Monoclinic Pb6SnZnTe8 from first principles

Pb6SnZnTe8 was derived from Pb6CdZnSe8 (P2/m; itself made from Pb3CdSe4 by substitution) by replacing Cd by Hg, then replacing Se by Te, then replacing Hg by Sn.

Method
The geometry is from PBE (VASP, 450 eV cutoff) under symmetry constraints. Single-point runs followed with the hybrid HSE06@PBE (GPAW). Values from the machine-learned potential PET-OMat-S follow a separate relaxation.

Computing times, on virtual CPUs of a shared server
Method | k-points | One run
PBE (VASP) | 3×5×2 | not given
GLLB-SC (GPAW) | 3×5×2 | 2.8 min on 6 CPUs
HSE06@PBE (GPAW) | 2×3×1 | 2.4 min on 6 CPUs
PET-OMat-S | n/a | under 1 s on 1 CPU
One run is the wall time to compute the 16-atom cell from scratch, at fixed geometry with those k-points, plus any analysis of its bands, orbitals and charges, which differs between methods.

A machine-learned potential finds that this structure, once disturbed, distorts and gains at least 12 meV per atom. The HSE06@PBE k-mesh misses a band edge, which was reached by a step of 0.54 eV along the PBE bands. Spin-orbit coupling is left out of the properties listed below, though the crystal holds Pb and Te.

Properties
Method | Band gap (eV) | Formation energy (eV/atom) | Volume per atom (Å³)
PBE | 0.20 | −0.345 | 33.62
HSE06@PBE | 0.47 | n/a | n/a
PET-OMat-S | n/a | −0.354 | 33.66

The tight-binding model GFN1-xTB disagrees on the volume per atom, giving 28.68 Å³.

Stability
At 0 K, PET-OMat-S finds it unstable against strain.

Structure
The crystal is monoclinic, P2/m (No. 10), with a = 7.885 Å, b = 4.563 Å, c = 15.183 Å, β = 100.0°. Its sites are Zn 1e (1/2, 1/2, 0); Te 2m (0.125, 0, 0.3696), 2m (0.384, 0, 0.1073), 2n (0.620, 1/2, 0.3716), 2n (0.851, 1/2, 0.1119); Sn 1a (0, 0, 0); Pb 2m (0.747, 0, 0.2437), 1g (1/2, 0, 1/2), 2n (0.249, 1/2, 0.2389), 1f (0, 1/2, 1/2). Zn has 6 Te at 2.98 to 3.03 Å; Sn has 6 Te at 3.18 to 3.19 Å.